Relaxed structures: Zr3Pt2PdZn3

One point defect at a time was put into Zr3Pt2PdZn3: B interstitial; N interstitial. The perfect cell has 27 atoms. Its lattice was held, and the atoms relaxed.

Zr3Pt2PdZn3 (P31m), relaxed in r2SCAN:
{"group": "P31m", "cell": {"a": 7.178, "c": 3.496}, "sites": [["Pd", "1a", 0, 0, 0.0002], ["Pt", "2b", "1/3", "2/3", 0.5001], ["Zn", "3c", 0, 0.2636, 0.5001], ["Zr", "3c", 0, 0.597, 0.9998]]}

Zr3Pt2PdZn3 (P31m), relaxed in PBEsol:
{"group": "P31m", "cell": {"a": 7.153, "c": 3.442}, "sites": [["Pd", "1a", 0, 0, 0.9998], ["Pt", "2b", "1/3", "2/3", 0.4999], ["Zn", "3c", 0, 0.7338, 0.4999], ["Zr", "3c", 0, 0.3998, 0.0003]]}

A neutral B interstitial in Zr3Pt2PdZn3 (P31m), 27-atom cell, relaxed in r2SCAN:
28
Lattice="7.1783 0 3.4958 -3.5891 6.2165 3.4958 -3.5891 -6.2165 3.4958" pbc="T T T"
Zn 1.819 -0.001 1.623
Zn -0.955 -1.639 1.76
Zn -0.846 1.7 1.873
Zr 4.036 -0.373 3.433
Zr -2.257 3.75 3.449
Zr 1.457 -2.543 3.479
Pd 0.02 -0.073 3.524
Zr -2.863 0.032 3.541
Pd 6.989 0.023 3.474
Zr 1.427 2.414 3.474
Zr -2.03 -3.669 3.561
Pt -0.037 4.106 5.01
Pt 3.659 2.028 5.075
Zn 2.745 -4.495 5.171
Zn -0.949 1.658 5.185
Pt -3.587 2.095 5.214
Zn 2.626 4.534 5.171
Pt -3.56 -1.995 5.335
Zn -0.904 -1.679 5.304
Zn 1.903 0.045 5.268
Pt 3.606 -2.062 5.381
Zn -5.335 0.075 5.353
Pt 0.079 -4.181 5.451
Zr 1.454 2.531 6.947
B 1.69 -4.626 7.02
Zr -2.857 0.091 6.986
Pd -0.014 0.07 6.979
Zr 1.515 -2.274 7.051

A neutral B interstitial in Zr3Pt2PdZn3 (P31m), 27-atom cell, relaxed in PBEsol:
28
Lattice="7.1528 0 3.4417 -3.5764 6.1945 3.4417 -3.5764 -6.1945 3.4417" pbc="T T T"
Zn 1.818 -0.012 1.613
Zn -0.953 -1.628 1.764
Zn -0.857 1.679 1.872
Zr 1.464 -2.496 3.431
Zr 4.072 -0.379 3.378
Pd 6.962 0.019 3.407
Zr 1.412 2.379 3.424
Zr -2.283 3.74 3.396
Zr -2.071 -3.692 3.51
Pd 0.02 -0.068 3.524
Zr -2.845 0.053 3.498
Pt -0.045 4.097 4.916
Pt 3.657 2.027 4.967
Zn 2.737 -4.473 5.052
Zn -0.968 1.686 5.113
Zn 2.606 4.508 5.058
Zn -0.928 -1.715 5.228
Zn 1.946 0.056 5.189
Pt -3.586 2.094 5.175
Pt 3.598 -2.052 5.314
Pt -3.565 -1.999 5.251
Zn -5.304 0.072 5.259
Pt 0.078 -4.177 5.352
Pd -0.003 0.068 6.832
Zr 1.46 2.524 6.841
B 1.708 -4.593 6.895
Zr 1.494 -2.245 6.927
Zr -2.823 0.083 6.876

A neutral N interstitial in Zr3Pt2PdZn3 (P31m), 27-atom cell, relaxed in r2SCAN:
28
Lattice="7.1783 0 3.4958 -3.5891 6.2165 3.4958 -3.5891 -6.2165 3.4958" pbc="T T T"
Zn -1.065 -1.673 1.891
Zn 1.932 0.057 1.891
Zn -0.992 1.66 2.028
Zr 1.327 -2.356 3.446
Zr -2.504 -3.779 3.465
Zr -3.027 -0.112 3.525
Zr 4.476 0.25 3.465
Zr 1.561 2.538 3.525
Pd -0.047 0.025 3.611
Zr -2.179 3.718 3.627
Pd -3.505 6.014 3.653
Pt -0.085 -4.115 5.013
Pt 3.557 -2.013 5.013
Zn -1.072 -1.713 5.147
Zn 1.97 0.043 5.147
Zn -1.015 1.702 5.315
Pt -3.689 2.05 5.327
Pt 0.02 4.191 5.327
Pt -3.677 -2.075 5.388
Pt 3.586 2.119 5.388
Pd 0.022 -0.095 6.792
Zr 1.5 -2.655 6.922
N 2.569 -4.507 6.952
Zr -2.928 -0.048 6.977
Zr 1.456 2.483 6.977
Zn -0.995 1.666 8.362
Zn -0.892 -1.574 8.702
Zn 1.76 -0.043 8.702

A neutral N interstitial in Zr3Pt2PdZn3 (P31m), 27-atom cell, relaxed in PBEsol:
28
Lattice="7.1528 0 3.4417 -3.5764 6.1945 3.4417 -3.5764 -6.1945 3.4417" pbc="T T T"
Pd 0.059 -0.159 0.166
Zn -1.061 -1.682 1.852
Zn 1.938 0.05 1.852
Zn -0.995 1.666 2.021
Zr -2.504 -3.753 3.412
Zr 1.316 -2.335 3.391
Zr 4.453 0.264 3.412
Zr -2.993 -0.124 3.474
Zr 1.555 2.502 3.474
Pd -0.043 0.017 3.564
Zr -2.19 3.737 3.577
Pt -0.084 -4.109 4.916
Pt 3.551 -2.01 4.916
Zn -1.071 -1.731 5.07
Zn 1.985 0.034 5.07
Zn -1.023 1.715 5.217
Pt -3.679 2.038 5.242
Pt 0.025 4.177 5.242
Pt -3.665 -2.071 5.324
Pt 3.577 2.11 5.324
Pd 0.022 -0.095 6.671
N 2.552 -4.477 6.844
Zr 1.487 -2.633 6.817
Zr -2.883 -0.053 6.863
Zr 1.438 2.442 6.863
Zn -0.994 1.665 8.22
Zn -0.89 -1.579 8.577
Zn 1.763 -0.047 8.577
